Relaxed structures: Cu3V2O8

In Cu3V2O8, one V atom in 4 was replaced by Ge, Zr or Hf. All runs used one cell of 26 atoms, in which the atoms and the lattice relaxed.

Cu3V2O8 (P-1), spin-polarized, relaxed in HSE06:
{"group": "P-1", "cell": {"a": 5.104, "b": 5.749, "c": 6.482, "alpha": 71.1, "beta": 88.0, "gamma": 67.7}, "sites": [["Cu", "1a", 0, 0, 0], ["Cu", "2i", 0.2633, 0.1751, 0.3319], ["O", "2i", 0.1349, 0.6389, 0.658], ["O", "2i", 0.2172, 0.1998, 0.0294], ["O", "2i", 0.3241, 0.6723, 0.1546], ["O", "2i", 0.3802, 0.1342, 0.6254], ["V", "2i", 0.357, 0.3301, 0.7889]]}

Ge substituting for V in Cu3V2O8 (P-1), 1 in 4, spin-polarized, relaxed in HSE06:
26
Lattice="-3.0433 5.1651 -0.1155 -1.8472 -2.836 6.1634 5.2291 2.4754 6.0323" pbc="T T T"
Cu -0.006 0.036 0.023
O -2.158 3.901 0.88
O 0.03 2.7 2.045
O -2.773 2.171 3.749
O 2.326 2.215 3.776
Cu 0.595 5.989 3.887
O 0.067 -0.26 4.021
Cu -1.702 0.544 4.131
V -2.455 3.577 4.71
Ge 2.646 3.691 4.706
O -0.836 3.74 5.051
O 0.746 6.588 5.771
O -1.401 1.253 5.899
Cu 0.181 2.355 5.995
O 1.709 3.463 6.196
O -0.383 -1.732 6.347
O 1.143 0.957 6.973
V 2.757 1.204 7.337
V -2.319 1.185 7.374
Cu 1.888 4.084 8.014
O 0.235 5.042 8.022
Cu -0.106 -1.045 8.178
O -1.928 2.591 8.289
O 3.049 2.568 8.369
O 0.391 2.27 10.001
O 2.536 0.971 11.259

Ge substituting for V in Cu3V2O8 (P-1), 1 in 4, spin-polarized, relaxed in PBEsol (doubtful):
26
Lattice="-3.0675 4.9966 -0.0536 -1.7284 -2.5953 5.9851 5.2742 2.4706 6.0658" pbc="T T T"
O -2.203 3.65 0.983
O 0.035 2.582 2.138
O -2.711 2.186 3.706
O 2.261 2.159 3.846
O 0.211 -0.081 3.927
Cu 0.522 5.812 3.961
Cu -1.661 0.53 4.064
V -2.316 3.581 4.685
Ge 2.706 3.672 4.728
O -0.64 3.769 5.002
O 0.746 6.398 5.736
O -1.326 1.341 5.77
Cu -1.725 -2.575 5.989
Cu 0.238 2.37 5.96
O -0.204 -1.538 6.265
O 1.785 3.398 6.26
O 1.117 0.989 6.963
V -2.251 1.298 7.279
V 2.789 1.291 7.264
Cu 0.036 -0.78 8.012
Cu 2.009 4.171 8.01
O 0.275 4.972 8.049
O -1.81 2.732 8.218
O 3.192 2.658 8.301
O 0.459 2.444 9.794
O 2.717 1.27 11.039

Ge substituting for V in Cu3V2O8 (P-1), 1 in 4, spin-polarized, relaxed in r2SCAN:
26
Lattice="-3.0963 5.0268 -0.0551 -1.736 -2.6073 5.9976 5.2638 2.4468 6.0534" pbc="T T T"
Cu -0.005 0.028 0.012
O -2.246 3.705 0.957
O -0.015 2.547 2.119
O -2.706 2.231 3.685
O 2.294 2.191 3.811
O 0.194 -0.062 3.915
Cu 0.536 5.845 3.941
Cu -1.671 0.568 4.075
V -2.356 3.63 4.666
Ge 2.689 3.677 4.705
O -0.7 3.807 5.008
O -1.354 1.34 5.793
O 0.71 6.419 5.777
Cu 0.226 2.384 5.956
O -0.242 -1.54 6.238
O 1.783 3.421 6.219
O 1.115 0.97 6.969
V 2.775 1.228 7.291
V -2.285 1.267 7.285
Cu 0.02 -0.821 8.023
Cu 1.95 4.108 8.008
O 0.221 4.924 8.055
O -1.862 2.683 8.207
O 3.128 2.589 8.337
O 0.499 2.473 9.828
O 2.694 1.215 11.068

Zr substituting for V in Cu3V2O8 (P-1), 1 in 4, spin-polarized, relaxed in HSE06:
26
Lattice="-3.2035 5.0586 -0.0323 -1.9961 -2.7173 6.2493 5.3003 2.3987 6.0261" pbc="T T T"
O -2.177 3.522 0.66
O -0.054 2.42 1.938
O 2.24 2.245 3.641
O -2.815 2.21 3.86
Cu 0.321 5.945 3.936
O 0.223 -0.17 4.167
Cu -1.893 0.422 4.335
Zr 2.664 3.768 4.833
V -2.492 3.547 4.891
O -0.794 3.65 5.295
O 3.617 1.602 5.904
O -1.474 1.263 6.04
Cu -5.091 2.347 6.052
Cu 0.03 2.288 6.201
O -3.478 3.344 6.329
O 1.477 3.311 6.479
O 0.965 0.952 7.045
V 2.658 1.277 7.342
V -2.578 1.058 7.449
O 0.062 5.024 8.056
Cu -0.252 -1.054 8.18
Cu 1.657 3.98 8.274
O -2.348 2.389 8.515
O 2.903 2.51 8.529
O 0.054 2.581 10.16
O 2.633 1.159 11.145

Zr substituting for V in Cu3V2O8 (P-1), 1 in 4, spin-polarized, relaxed in PBEsol (doubtful):
26
Lattice="-3.2105 4.9206 -0.0447 -1.8913 -2.5908 6.0877 5.3487 2.3418 5.9982" pbc="T T T"
O -2.243 3.321 0.537
O -0.071 2.323 1.956
O 2.284 2.29 3.645
O -2.72 2.226 3.723
Cu 0.357 5.831 3.865
O 0.291 0.002 4.086
Cu -1.72 0.42 4.179
V -2.4 3.542 4.781
Zr 2.749 3.806 4.877
O -0.71 3.676 5.205
O 3.713 1.535 5.78
O -1.445 1.26 5.875
Cu 0.09 2.224 6.089
O -3.439 3.256 6.232
O 1.599 3.162 6.467
O 0.977 0.81 6.994
V 2.689 1.203 7.224
V -2.529 1.077 7.28
Cu -0.072 -0.821 7.992
O 0.12 4.829 7.972
Cu 1.649 3.8 8.264
O -2.257 2.426 8.352
O 2.988 2.434 8.436
O 0.234 2.647 9.856
O 2.851 1.162 10.994
Cu 0.348 4.625 11.893

Zr substituting for V in Cu3V2O8 (P-1), 1 in 4, spin-polarized, relaxed in r2SCAN:
26
Lattice="-3.2135 4.9613 -0.051 -1.8862 -2.6156 6.0983 5.3532 2.3533 6.0099" pbc="T T T"
O -2.225 3.369 0.571
O -0.072 2.31 1.96
O 2.281 2.275 3.649
O -2.721 2.224 3.744
Cu 0.362 5.864 3.869
O 0.289 -0.034 4.054
Cu -1.734 0.475 4.187
V -2.39 3.572 4.769
Zr 2.733 3.817 4.854
O -0.685 3.676 5.18
O 3.703 1.515 5.825
O -1.413 1.261 5.893
Cu -4.992 2.331 5.903
Cu 0.101 2.253 6.103
O -3.395 3.318 6.206
O 1.572 3.222 6.47
O 0.987 0.862 6.99
V -2.513 1.046 7.299
V 2.705 1.212 7.258
Cu -0.08 -0.887 8.018
O 0.088 4.864 8.006
Cu 1.64 3.821 8.281
O -2.256 2.396 8.362
O 3.009 2.466 8.437
O 0.255 2.67 9.869
O 2.819 1.186 11.004

Hf substituting for V in Cu3V2O8 (P-1), 1 in 4, spin-polarized, relaxed in HSE06:
26
Lattice="-3.2011 5.0593 -0.027 -1.9906 -2.709 6.2457 5.2992 2.4069 6.0343" pbc="T T T"
O -2.176 3.534 0.677
O -0.051 2.417 1.943
O 2.252 2.242 3.644
O -2.815 2.221 3.858
Cu 0.336 5.938 3.944
O 0.22 -0.157 4.164
Cu -1.899 0.433 4.338
Hf 2.667 3.741 4.845
V -2.49 3.559 4.889
O -0.79 3.665 5.292
O 3.614 1.625 5.91
O -1.47 1.278 6.039
Cu -5.081 2.36 6.058
Cu 0.032 2.305 6.199
O -3.469 3.358 6.332
O 1.481 3.329 6.477
O 0.965 0.969 7.048
V 2.657 1.29 7.351
V -2.568 1.067 7.455
O 0.061 5.032 8.062
Cu -0.244 -1.048 8.18
Cu 1.655 3.99 8.283
O -2.337 2.396 8.523
O 2.899 2.521 8.538
O 0.066 2.574 10.175
O 2.636 1.177 11.157

Hf substituting for V in Cu3V2O8 (P-1), 1 in 4, spin-polarized, relaxed in PBEsol (doubtful):
26
Lattice="-3.2321 4.8927 -0.0485 -1.8779 -2.5644 6.0329 5.3832 2.3227 5.9697" pbc="T T T"
O -2.232 3.278 0.499
O -0.051 2.3 1.941
O -2.68 2.241 3.649
O 2.338 2.304 3.643
Cu 0.373 5.785 3.861
O 0.287 0.021 4.03
Cu -1.717 0.452 4.132
V -2.388 3.545 4.719
Hf 2.806 3.799 4.882
O -0.692 3.704 5.135
O -1.425 1.293 5.821
O 3.758 1.53 5.77
Cu -4.991 2.276 5.845
Cu 0.118 2.245 6.007
O -3.423 3.237 6.176
O 1.624 3.178 6.413
O 0.981 0.813 6.905
V -2.513 1.075 7.217
V 2.692 1.166 7.179
Cu -0.028 -0.796 7.936
O 0.047 4.739 7.921
O -2.25 2.414 8.301
Cu 1.517 3.66 8.29
O 2.942 2.37 8.417
O 0.304 2.668 9.777
O 2.91 1.169 10.945

Hf substituting for V in Cu3V2O8 (P-1), 1 in 4, spin-polarized, relaxed in r2SCAN:
26
Lattice="-3.2345 4.9301 -0.0547 -1.8802 -2.5919 6.0596 5.3771 2.3263 5.9832" pbc="T T T"
O -2.215 3.318 0.534
O -0.054 2.287 1.948
O 2.326 2.284 3.646
O -2.701 2.234 3.688
Cu 0.372 5.816 3.862
O 0.29 -0.009 4.014
Cu -1.747 0.484 4.155
V -2.392 3.57 4.723
Hf 2.774 3.797 4.863
O -0.681 3.69 5.132
O -1.406 1.276 5.848
O 3.73 1.499 5.816
Cu -4.991 2.314 5.868
Cu 0.112 2.26 6.037
O -3.393 3.297 6.165
O 1.583 3.229 6.42
O 0.984 0.857 6.926
V -2.505 1.038 7.249
V 2.701 1.168 7.22
Cu -0.046 -0.865 7.976
O 0.024 4.77 7.966
O -2.251 2.385 8.318
Cu 1.532 3.696 8.292
O 2.964 2.406 8.415
O 0.3 2.668 9.817
O 2.855 1.175 10.96
